Relaxed structures: Cu3Sn2Bi

Films of Cu3Sn2Bi with (10-10) faces were cut to different thicknesses. Each has the bulk's composition, and bare surfaces. The in-plane lattice was held at the bulk's, and all atoms relaxed.

Cu3Sn2Bi (P63/mmc), relaxed in PBEsol:
{"group": "P6_3/mmc", "cell": {"a": 4.206, "c": 15.027}, "sites": [["Bi", "2d", "1/3", "2/3", 0.75], ["Cu", "2a", 0, 0, 0], ["Cu", "4e", 0, 0, 0.1635], ["Sn", "4f", "1/3", "2/3", 0.0793]]}

The (10-10) surface of Cu3Sn2Bi (P63/mmc), 3.6 Å film, relaxed in r2SCAN:
12
Lattice="4.2296 0 0 0 15.1448 0 0 0 15.4213" pbc="T T F"
Bi 0 11.359 6.608
Sn 0 1.269 6.821
Sn 0 6.303 6.821
Cu 2.115 2.524 7.641
Cu 2.115 5.049 7.641
Cu 2.115 0 7.711
Cu 2.115 7.572 7.711
Cu 2.115 10.096 7.781
Cu 2.115 12.621 7.781
Sn 0 8.842 8.601
Sn 0 13.876 8.601
Bi 0 3.786 8.813

The (10-10) surface of Cu3Sn2Bi (P63/mmc), 3.6 Å film, relaxed in PBEsol:
12
Lattice="4.2065 0 0 0 15.0256 0 0 0 15.4213" pbc="T T F"
Bi 0 11.269 6.604
Sn 0 1.261 6.817
Sn 0 6.252 6.817
Cu 2.103 0 7.711
Cu 2.103 2.504 7.65
Cu 2.103 5.009 7.65
Cu 2.103 7.513 7.711
Cu 2.103 10.016 7.771
Cu 2.103 12.522 7.771
Sn 0 8.774 8.605
Sn 0 13.765 8.605
Bi 0 3.756 8.817

The (10-10) surface of Cu3Sn2Bi (P63/mmc), 7.3 Å film, relaxed in r2SCAN:
24
Lattice="4.2296 0 0 0 15.1448 0 0 0 19.0533" pbc="T T F"
Bi 0 11.359 6.547
Sn 0 1.143 6.695
Sn 0 6.43 6.695
Cu 2.115 2.404 7.747
Cu 2.115 5.168 7.747
Cu 2.115 7.591 7.822
Cu 2.115 10.12 7.775
Cu 2.115 12.597 7.775
Cu 2.115 15.126 7.822
Bi 0 3.786 8.597
Sn 0 8.878 8.712
Sn 0 13.839 8.712
Sn 2.115 1.306 10.341
Sn 2.115 6.266 10.341
Bi 2.115 11.359 10.456
Cu 0 0.019 11.231
Cu 0 7.554 11.231
Cu 0 2.548 11.278
Cu 0 5.024 11.278
Cu 0 9.976 11.306
Cu 0 12.741 11.306
Sn 2.115 8.715 12.359
Sn 2.115 14.002 12.359
Bi 2.115 3.786 12.506

The (10-10) surface of Cu3Sn2Bi (P63/mmc), 7.3 Å film, relaxed in PBEsol:
24
Lattice="4.2065 0 0 0 15.0256 0 0 0 19.0533" pbc="T T F"
Bi 0 11.269 6.567
Sn 0 1.136 6.742
Sn 0 6.377 6.742
Cu 2.103 2.419 7.732
Cu 2.103 5.094 7.732
Cu 2.103 7.531 7.826
Cu 2.103 10.032 7.77
Cu 2.103 12.507 7.77
Cu 2.103 15.007 7.826
Bi 0 3.756 8.674
Sn 0 8.806 8.762
Sn 0 13.733 8.762
Sn 2.103 1.293 10.291
Sn 2.103 6.22 10.291
Bi 2.103 11.269 10.379
Cu 0 0.018 11.228
Cu 0 7.495 11.228
Cu 0 2.519 11.283
Cu 0 4.994 11.283
Cu 0 9.932 11.321
Cu 0 12.607 11.321
Sn 2.103 8.649 12.311
Sn 2.103 13.89 12.311
Bi 2.103 3.756 12.487

The (10-10) surface of Cu3Sn2Bi (P63/mmc), 10.9 Å film, relaxed in r2SCAN:
36
Lattice="4.2296 0 0 0 15.1448 0 0 0 22.6853" pbc="T T F"
Bi 0 11.359 6.537
Sn 0 1.197 6.684
Sn 0 6.375 6.684
Cu 2.115 2.445 7.734
Cu 2.115 5.128 7.734
Cu 2.115 10.098 7.745
Cu 2.115 12.62 7.745
Cu 2.115 0.005 7.811
Cu 2.115 7.567 7.811
Bi 0 3.786 8.716
Sn 0 8.847 8.719
Sn 0 13.87 8.719
Sn 2.115 1.218 10.232
Sn 2.115 6.354 10.232
Bi 2.115 11.359 10.251
Cu 0 0 11.343
Cu 0 7.572 11.343
Cu 0 10.034 11.313
Cu 0 12.683 11.313
Cu 0 2.462 11.372
Cu 0 5.111 11.372
Bi 2.115 3.786 12.435
Sn 2.115 8.791 12.453
Sn 2.115 13.926 12.453
Sn 0 1.275 13.966
Sn 0 6.298 13.966
Bi 0 11.359 13.969
Cu 2.115 2.525 14.94
Cu 2.115 5.047 14.94
Cu 2.115 7.578 14.875
Cu 2.115 15.139 14.875
Cu 2.115 10.017 14.951
Cu 2.115 12.7 14.951
Sn 0 8.77 16.001
Sn 0 13.948 16.001
Bi 0 3.786 16.148

The (10-10) surface of Cu3Sn2Bi (P63/mmc), 10.9 Å film, relaxed in PBEsol:
36
Lattice="4.2065 0 0 0 15.0256 0 0 0 22.6853" pbc="T T F"
Bi 0 11.269 6.58
Sn 0 1.198 6.715
Sn 0 6.315 6.715
Cu 2.103 2.45 7.736
Cu 2.103 5.063 7.736
Cu 2.103 0.005 7.805
Cu 2.103 7.508 7.805
Cu 2.103 10.006 7.753
Cu 2.103 12.533 7.753
Bi 0 3.756 8.792
Sn 0 8.766 8.783
Sn 0 13.772 8.783
Sn 2.103 1.213 10.208
Sn 2.103 6.3 10.208
Bi 2.103 11.269 10.219
Cu 0 0 11.343
Cu 0 7.513 11.343
Cu 0 9.961 11.315
Cu 0 12.577 11.315
Cu 0 2.449 11.37
Cu 0 5.064 11.37
Bi 2.103 3.756 12.466
Sn 2.103 8.726 12.477
Sn 2.103 13.813 12.477
Sn 0 1.253 13.902
Sn 0 6.259 13.902
Bi 0 11.269 13.893
Cu 2.103 2.493 14.932
Cu 2.103 5.02 14.932
Cu 2.103 7.517 14.88
Cu 2.103 9.962 14.949
Cu 2.103 12.576 14.949
Cu 2.103 15.021 14.88
Sn 0 8.711 15.97
Sn 0 13.827 15.97
Bi 0 3.756 16.106
